Relaxed structures: Ta2NbVN4

Films of Ta2NbVN4 with (11-20) faces were cut to different thicknesses. Each has the bulk's composition, and bare surfaces. The in-plane lattice was held at the bulk's, and all atoms relaxed.

Ta2NbVN4 (P-6m2), relaxed in PBEsol:
{"group": "P-6m2", "cell": {"a": 2.887, "c": 11.222}, "sites": [["N", "2i", "2/3", "1/3", 0.1155], ["N", "2i", "2/3", "1/3", 0.371], ["Nb", "1b", 0, 0, 0.5], ["Ta", "2g", 0, 0, 0.243], ["V", "1a", 0, 0, 0]]}

The (11-20) surface of Ta2NbVN4 (P-6m2), 4.3 Å film, relaxed in r2SCAN:
24
Lattice="11.279 0 0 0 5.0275 0 0 0 15.8874" pbc="T T F"
Nb 5.64 2.574 6.531
Ta 2.754 2.623 6.556
Ta 8.525 2.623 6.556
N 1.392 4.133 6.63
N 4.195 4.061 6.599
N 7.084 4.061 6.599
N 9.887 4.133 6.63
V 0 2.757 6.825
N 1.397 1.638 7.944
N 4.19 1.628 7.944
N 7.089 1.628 7.944
N 9.882 1.638 7.944
V 0 4.973 7.944
Ta 2.773 5.018 7.944
Nb 5.64 4.967 7.944
Ta 8.506 5.018 7.944
V 0 2.757 9.062
Ta 2.754 2.623 9.332
Ta 8.525 2.623 9.332
N 1.392 4.133 9.258
N 4.195 4.061 9.288
N 7.084 4.061 9.288
N 9.887 4.133 9.258
Nb 5.64 2.574 9.357

The (11-20) surface of Ta2NbVN4 (P-6m2), 4.3 Å film, relaxed in PBEsol:
24
Lattice="11.2218 0 0 0 5.001 0 0 0 15.8874" pbc="T T F"
Nb 5.611 2.568 6.546
Ta 2.737 2.603 6.563
Ta 8.485 2.603 6.563
N 4.174 4.046 6.61
N 7.048 4.046 6.61
N 1.368 4.1 6.647
N 9.854 4.1 6.647
V 0 2.725 6.811
N 1.377 1.635 7.944
N 4.177 1.634 7.944
N 7.045 1.634 7.944
N 9.845 1.635 7.944
V 0 4.951 7.944
Ta 2.761 4.995 7.944
Nb 5.611 4.953 7.944
Ta 8.46 4.995 7.944
V 0 2.725 9.076
N 1.368 4.1 9.241
N 9.854 4.1 9.241
Ta 2.737 2.603 9.324
Nb 5.611 2.568 9.341
Ta 8.485 2.603 9.324
N 4.174 4.046 9.277
N 7.048 4.046 9.277

The (11-20) surface of Ta2NbVN4 (P-6m2), 5.8 Å film, spin-polarized, relaxed in r2SCAN:
32
Lattice="11.279 0 0 0 5.0275 0 0 0 17.331" pbc="T T F"
Ta 2.757 2.641 6.55
Nb 5.64 2.601 6.523
Ta 8.522 2.641 6.55
N 4.185 4.085 6.605
N 7.094 4.085 6.605
V 0 2.672 6.749
N 1.345 4.092 6.653
N 9.934 4.092 6.653
N 1.364 1.67 7.908
N 4.176 1.669 7.886
N 7.103 1.669 7.886
N 9.915 1.67 7.908
V 0 4.996 7.928
Ta 2.762 5.012 7.911
Nb 5.64 5.019 7.903
Ta 8.517 5.012 7.911
V 0 2.482 9.403
Ta 2.762 2.499 9.42
Nb 5.64 2.506 9.428
Ta 8.517 2.499 9.42
N 1.364 4.184 9.423
N 4.176 4.182 9.445
N 7.103 4.182 9.445
N 9.915 4.184 9.423
V 0 0.158 10.582
N 1.345 1.578 10.678
N 4.185 1.571 10.726
N 7.094 1.571 10.726
N 9.934 1.578 10.678
Ta 2.757 0.127 10.782
Nb 5.64 0.088 10.808
Ta 8.522 0.127 10.782

The (11-20) surface of Ta2NbVN4 (P-6m2), 5.8 Å film, spin-polarized, relaxed in PBEsol (doubtful):
32
Lattice="11.2218 0 0 0 5.001 0 0 0 17.331" pbc="T T F"
Nb 5.611 2.591 6.541
Ta 2.727 2.61 6.566
Ta 8.495 2.61 6.566
N 4.163 4.049 6.614
N 7.059 4.049 6.614
N 1.319 4.059 6.696
N 9.903 4.059 6.696
V 0 2.666 6.775
N 1.344 1.66 7.92
N 4.169 1.671 7.903
N 7.053 1.671 7.903
N 9.878 1.66 7.92
V 0 5 7.95
Ta 2.75 4.995 7.902
Nb 5.611 4.998 7.908
Ta 8.472 4.995 7.902
V 0 2.5 9.381
Ta 2.75 2.495 9.429
Nb 5.611 2.497 9.423
Ta 8.472 2.495 9.429
N 1.344 4.161 9.411
N 4.169 4.171 9.428
N 7.053 4.171 9.428
N 9.878 4.161 9.411
V 0 0.166 10.556
N 1.319 1.558 10.635
N 9.903 1.558 10.635
N 4.163 1.549 10.717
N 7.059 1.549 10.717
Ta 2.727 0.11 10.765
Nb 5.611 0.091 10.79
Ta 8.495 0.11 10.765

The (11-20) surface of Ta2NbVN4 (P-6m2), 7.2 Å film, spin-polarized, relaxed in r2SCAN (doubtful):
40
Lattice="11.279 0 0 0 5.0275 0 0 0 18.7747" pbc="T T F"
Ta 2.743 2.633 6.535
Nb 5.64 2.595 6.502
Ta 8.536 2.633 6.535
N 4.182 4.069 6.587
N 7.097 4.069 6.587
V 0 2.669 6.744
N 1.339 4.09 6.659
N 9.94 4.09 6.659
N 1.353 1.663 7.937
N 4.189 1.664 7.891
N 7.09 1.664 7.891
N 9.926 1.663 7.937
Ta 2.758 5.021 7.896
Nb 5.64 5.02 7.891
Ta 8.521 5.021 7.896
V 0 5.01 7.964
V 0 2.513 9.387
Ta 2.764 2.511 9.387
Nb 5.64 2.506 9.387
Ta 8.515 2.511 9.387
N 1.359 4.222 9.387
N 4.185 4.218 9.387
N 7.094 4.218 9.387
N 9.92 4.222 9.387
N 1.353 1.663 10.838
N 9.926 1.663 10.838
V 0 5.01 10.81
N 4.189 1.664 10.883
N 7.09 1.664 10.883
Ta 2.758 5.021 10.879
Nb 5.64 5.02 10.884
Ta 8.521 5.021 10.879
V 0 2.669 12.03
N 1.339 4.09 12.116
N 9.94 4.09 12.116
Ta 2.743 2.633 12.239
Ta 8.536 2.633 12.239
N 4.182 4.069 12.188
N 7.097 4.069 12.188
Nb 5.64 2.595 12.273

The (11-20) surface of Ta2NbVN4 (P-6m2), 7.2 Å film, spin-polarized, relaxed in PBEsol:
40
Lattice="11.2218 0 0 0 5.001 0 0 0 18.7747" pbc="T T F"
Nb 5.611 2.585 6.525
Ta 2.722 2.604 6.553
Ta 8.499 2.604 6.553
N 4.16 4.042 6.607
N 7.062 4.042 6.607
N 1.314 4.053 6.702
N 9.908 4.053 6.702
V 0 2.653 6.77
N 4.171 1.662 7.903
N 7.051 1.662 7.903
Ta 2.744 5 7.901
Nb 5.611 4.999 7.897
Ta 8.478 5 7.901
N 1.331 1.657 7.961
N 9.89 1.657 7.961
V 0 4.995 7.981
V 0 2.504 9.387
Ta 2.749 2.505 9.387
Nb 5.611 2.507 9.387
Ta 8.473 2.505 9.387
N 1.336 4.197 9.387
N 4.169 4.203 9.387
N 7.053 4.203 9.387
N 9.886 4.197 9.387
N 1.331 1.657 10.814
N 9.89 1.657 10.814
V 0 4.995 10.793
N 4.171 1.662 10.872
N 7.051 1.662 10.872
Ta 2.744 5 10.873
Nb 5.611 4.999 10.877
Ta 8.478 5 10.873
V 0 2.653 12.004
N 1.314 4.053 12.073
N 9.908 4.053 12.073
Ta 2.722 2.604 12.222
Ta 8.499 2.604 12.222
N 4.16 4.042 12.168
N 7.062 4.042 12.168
Nb 5.611 2.585 12.25
